Relaxed structures: Se

A uniaxial stress strained pure Se along [1-100]. Positive strain is tensile. The atoms and the rest of the lattice relaxed, so that the only stress is the imposed one.

Se (P3221), -1.5% uniaxial strain along [1-100], relaxed in PBE+D3(BJ) (VASP):
{"group": "C2", "cell": {"a": 6.926, "b": 4.077, "c": 5.151, "beta": 90.4}, "sites": [["Se", "2a", 0, 0.248, 0], ["Se", "4c", 0.1255, 0.876, 0.3335]]}

Se (P3221), -3% uniaxial strain along [1-100], relaxed in PBE+D3(BJ) (VASP):
{"group": "C2", "cell": {"a": 6.82, "b": 4.099, "c": 5.165, "beta": 90.81}, "sites": [["Se", "2a", 0, 0.2475, 0], ["Se", "4c", 0.1268, 0.8763, 0.3336]]}

Se (P3221), -4.5% uniaxial strain along [1-100], relaxed in PBE+D3(BJ) (VASP):
{"group": "C2", "cell": {"a": 6.712, "b": 4.131, "c": 5.176, "beta": 91.35}, "sites": [["Se", "2a", 0, 0.2467, 0], ["Se", "4c", 0.128, 0.8766, 0.3338]]}

Se (P3221), -4.5% uniaxial strain along [1-100], other dimensions held, relaxed in PBE+D3(BJ) (VASP):
{"group": "C2", "cell": {"a": 6.715, "b": 4.059, "c": 5.135, "beta": 90.0}, "sites": [["Se", "2a", 0, 0.7497, 0], ["Se", "4c", 0.1306, 0.1251, 0.668]]}
